Relaxed structures: NiAu4Sn10

Films of NiAu4Sn10 were cut with (0001) or (10-11) faces. Each has the bulk's composition, and bare surfaces. Indices refer to the conventional cell of the ordered crystal (R-3m). On the cubic axes of the simpler crystal in which Ni and Au aren't told apart, (0001) is of the type {111} and (10-11) is of the type {733}. The in-plane lattice was held at the bulk's, and all atoms relaxed.

NiAu4Sn10 (R-3m), relaxed in PBEsol:
{"group": "R-3m", "cell": {"a": 4.553, "c": 59.654}, "sites": [["Au", "6c", 0, 0, 0.2012], ["Au", "6c", 0, 0, 0.3969], ["Ni", "3a", 0, 0, 0], ["Sn", "6c", 0, 0, 0.0443], ["Sn", "6c", 0, 0, 0.1509], ["Sn", "6c", 0, 0, 0.2516], ["Sn", "6c", 0, 0, 0.3473], ["Sn", "6c", 0, 0, 0.4468]]}

The (0001) surface of NiAu4Sn10 (R-3m), 19.9 Å film, relaxed in r2SCAN:
15
Lattice="4.568 0 0 -2.284 3.956 0 0 0 31.0443" pbc="T T F"
Sn 0 2.637 6.544
Au 0 0 7.665
Sn 2.284 1.319 8.656
Sn 0 0 10.667
Au 2.284 1.319 11.72
Sn 0 2.637 12.861
Sn 2.284 1.319 14.688
Ni 0 2.637 15.522
Sn 0 0 16.356
Sn 0 2.637 18.183
Au 0 0 19.324
Sn 2.284 1.319 20.377
Sn 0 0 22.388
Au 2.284 1.319 23.379
Sn 0 2.637 24.5

The (0001) surface of NiAu4Sn10 (R-3m), 19.9 Å film, relaxed in PBEsol:
15
Lattice="4.5526 0 0 -2.2763 3.9426 0 0 0 31.0443" pbc="T T F"
Sn 0 2.628 6.654
Au 0 0 7.726
Sn 2.276 1.314 8.737
Sn 0 0 10.715
Au 2.276 1.314 11.757
Sn 0 2.628 12.881
Sn 2.276 1.314 14.7
Ni 0 2.628 15.522
Sn 0 0 16.344
Sn 0 2.628 18.163
Au 0 0 19.288
Sn 2.276 1.314 20.329
Sn 0 0 22.308
Au 2.276 1.314 23.318
Sn 0 2.628 24.39

The (10-11) surface of NiAu4Sn10 (R-3m), 7.9 Å film, relaxed in r2SCAN:
30
Lattice="4.568 0 0 -2.284 20.1538 0 0 0 20.4462" pbc="T T F"
Sn 2.284 19.184 6.846
Sn 2.284 13.549 6.868
Sn 0 4.218 7.177
Au 2.284 16.244 7.304
Au 0 9.219 7.612
Sn 2.284 2.357 7.868
Sn 0 11.982 7.883
Sn 0 17.434 8.124
Ni 0 19.99 8.418
Sn 2.284 9.415 8.797
Sn 0 6.734 8.933
Sn 0 0.402 9.546
Au 0 3.151 9.781
Au 2.284 12.206 9.805
Sn 2.284 14.954 9.803
Sn 2.284 4.414 10.643
Au 2.284 7.162 10.641
Au 0 16.217 10.665
Sn 0 18.966 10.9
Sn 0 12.634 11.513
Sn 2.284 9.954 11.649
Ni 2.284 19.532 12.028
Sn 0 1.934 12.323
Sn 0 7.386 12.564
Sn 2.284 17.011 12.579
Au 0 10.149 12.835
Au 2.284 3.124 13.142
Sn 0 15.15 13.269
Sn 2.284 0.184 13.601
Sn 2.284 5.819 13.578

The (10-11) surface of NiAu4Sn10 (R-3m), 7.9 Å film, relaxed in PBEsol:
30
Lattice="4.5526 0 0 -2.2763 19.9282 0 0 0 20.4462" pbc="T T F"
Sn 2.276 13.358 6.891
Sn 2.276 18.945 6.88
Sn 0 4.16 7.117
Au 2.276 16.038 7.303
Au 0 9.034 7.603
Sn 2.276 2.313 7.879
Sn 0 11.788 7.929
Sn 0 17.179 8.158
Ni 0 19.732 8.418
Sn 2.276 9.289 8.791
Sn 0 6.579 8.972
Sn 0 0.403 9.547
Au 0 3.151 9.734
Au 2.276 12.034 9.791
Sn 2.276 14.779 9.805
Sn 2.276 4.373 10.641
Au 2.276 7.118 10.656
Au 0 16 10.712
Sn 0 18.748 10.899
Sn 0 12.572 11.474
Sn 2.276 9.862 11.655
Ni 2.276 19.348 12.028
Sn 0 1.972 12.288
Sn 0 7.363 12.517
Sn 2.276 16.838 12.567
Au 0 10.118 12.843
Au 2.276 3.114 13.143
Sn 0 14.991 13.33
Sn 2.276 0.207 13.566
Sn 2.276 5.793 13.555
